Relaxed structures: ScSn2BiO6

Hydrostatic pressure was applied to ScSn2BiO6. The atoms and the lattice relaxed at each pressure.

ScSn2BiO6 (Imm2), at 2 GPa, relaxed in PBE (VASP):
{"group": "Imm2", "cell": {"a": 5.941, "b": 8.243, "c": 6.116}, "sites": [["Bi", "2b", 0, 0.5, 0.0002], ["O", "4c", 0.2195, 0, 0.7132], ["O", "4c", 0.2358, 0.5, 0.7387], ["O", "4d", 0, 0.2444, 0.9552], ["Sc", "2a", 0, 0, 0.0443], ["Sn", "4d", 0, 0.225, 0.5954]]}

ScSn2BiO6 (Imm2), at 4 GPa, relaxed in PBE (VASP):
{"group": "Imm2", "cell": {"a": 5.91, "b": 8.202, "c": 6.028}, "sites": [["Bi", "2b", 0, 0.5, 0.0049], ["O", "4c", 0.2184, 0, 0.7165], ["O", "4c", 0.2334, 0.5, 0.737], ["O", "4d", 0, 0.2452, 0.9567], ["Sc", "2a", 0, 0, 0.0409], ["Sn", "4d", 0, 0.2295, 0.5917]]}

ScSn2BiO6 (Imm2), at 6 GPa, relaxed in PBE (VASP):
{"group": "Imm2", "cell": {"a": 5.886, "b": 8.159, "c": 5.958}, "sites": [["Bi", "2b", 0, 0.5, 0.0091], ["O", "4c", 0.2175, 0, 0.7189], ["O", "4c", 0.231, 0.5, 0.7354], ["O", "4d", 0, 0.2457, 0.9577], ["Sc", "2a", 0, 0, 0.0389], ["Sn", "4d", 0, 0.2337, 0.5887]]}
